Relaxed structures: PdSe2

The outermost plane of Pd on both faces of a (11-20) film of PdSe2 was replaced by Mo, Sn or Pt. The film has 12 atoms in its cell. They relaxed, at the in-plane lattice that an earlier step gave it.

A (11-20) film of PdSe2, about 8 Å thick, relaxed in PBEsol:
12
Lattice="4.7206 0.0004 0 -0.0012 6.4944 0 0 0 18.6314" pbc="T T F"
Se 3.179 2.331 6.296
Se 1.536 4.165 6.296
Pd 2.358 0.001 6.655
Se 0.984 1.136 8.444
Se 3.731 5.36 8.444
Pd 2.358 3.248 8.457
Pd 2.358 0.001 10.175
Se 3.732 2.113 10.187
Se 0.983 4.383 10.187
Pd 2.358 3.248 11.976
Se 1.537 0.918 12.335
Se 3.178 5.578 12.335

A (11-20) film of PdSe2, about 8 Å thick, relaxed in r2SCAN:
12
Lattice="4.7206 0.0004 0 -0.0012 6.4944 0 0 0 18.6314" pbc="T T F"
Se 3.168 2.354 6.216
Se 1.547 4.141 6.216
Pd 2.358 0.001 6.621
Se 0.99 1.132 8.44
Pd 2.358 3.248 8.427
Se 3.725 5.364 8.44
Pd 2.358 0.001 10.204
Se 3.726 2.117 10.192
Se 0.989 4.379 10.192
Pd 2.358 3.248 12.011
Se 1.547 0.894 12.416
Se 3.168 5.601 12.416

A (11-20) film of PdSe2, about 8 Å thick, with Mo for the outermost Pd, relaxed in PBEsol:
12
Lattice="4.7206 0.0004 0 -0.0012 6.4944 0 0 0 19.0394" pbc="T T F"
Se 3.43 1.89 6.224
Se 1.285 4.606 6.224
Mo 2.358 0.001 7.129
Pd 2.358 3.248 8.13
Se 1.076 0.91 8.895
Se 3.64 5.586 8.895
Se 3.64 2.339 10.145
Se 1.075 4.157 10.145
Pd 2.358 0.001 10.91
Mo 2.358 3.248 11.91
Se 1.286 1.359 12.815
Se 3.43 5.137 12.815

A (11-20) film of PdSe2, about 8 Å thick, with Mo for the outermost Pd, relaxed in r2SCAN:
12
Lattice="4.7206 0.0004 0 -0.0012 6.4944 0 0 0 19.0394" pbc="T T F"
Se 3.466 1.87 6.152
Se 1.249 4.626 6.152
Mo 2.358 0.001 7.04
Pd 2.358 3.248 8.187
Se 1.107 0.991 8.78
Se 3.608 5.504 8.78
Se 3.609 2.257 10.26
Se 1.107 4.238 10.26
Pd 2.358 0.001 10.852
Mo 2.358 3.248 11.999
Se 1.25 1.379 12.887
Se 3.465 5.117 12.887

A (11-20) film of PdSe2, about 8 Å thick, with Sn for the outermost Pd, relaxed in PBEsol:
12
Lattice="4.7206 0.0004 0 -0.0012 6.4944 0 0 0 19.0394" pbc="T T F"
Sn 2.358 0.001 6.402
Se 3.479 2.716 6.586
Se 1.237 3.779 6.586
Se 0.92 0.911 8.53
Se 3.795 5.585 8.53
Pd 2.358 3.248 8.733
Pd 2.358 0.001 10.306
Se 3.796 2.338 10.51
Se 0.919 4.158 10.51
Se 1.237 0.532 12.454
Se 3.478 5.963 12.454
Sn 2.358 3.248 12.637

A (11-20) film of PdSe2, about 8 Å thick, with Sn for the outermost Pd, relaxed in r2SCAN:
12
Lattice="4.7206 0.0004 0 -0.0012 6.4944 0 0 0 19.0394" pbc="T T F"
Sn 2.358 0.001 6.338
Se 3.439 2.716 6.559
Se 1.276 3.779 6.559
Se 0.91 0.878 8.481
Se 3.805 5.618 8.481
Pd 2.358 3.248 8.752
Pd 2.358 0.001 10.287
Se 3.805 2.37 10.558
Se 0.91 4.125 10.558
Se 1.277 0.532 12.48
Se 3.438 5.964 12.48
Sn 2.358 3.248 12.702

A (11-20) film of PdSe2, about 8 Å thick, with Pt for the outermost Pd, relaxed in PBEsol:
12
Lattice="4.7206 0.0004 0 -0.0012 6.4944 0 0 0 19.0394" pbc="T T F"
Se 3.254 2.236 6.557
Se 1.461 4.26 6.557
Pt 2.358 0.001 6.88
Se 1 1.149 8.637
Pd 2.358 3.248 8.641
Se 3.715 5.347 8.637
Pd 2.358 0.001 10.398
Se 3.716 2.1 10.402
Se 0.999 4.396 10.402
Pt 2.358 3.248 12.159
Se 1.462 1.013 12.482
Se 3.253 5.483 12.482

A (11-20) film of PdSe2, about 8 Å thick, with Pt for the outermost Pd, relaxed in r2SCAN:
12
Lattice="4.7206 0.0004 0 -0.0012 6.4944 0 0 0 19.0394" pbc="T T F"
Se 3.184 2.281 6.424
Se 1.531 4.214 6.424
Pt 2.358 0.001 6.855
Se 1.01 1.14 8.63
Pd 2.358 3.248 8.607
Se 3.705 5.355 8.63
Pd 2.358 0.001 10.433
Se 3.706 2.108 10.409
Se 1.01 4.387 10.409
Pt 2.358 3.248 12.185
Se 1.531 0.967 12.615
Se 3.184 5.529 12.615
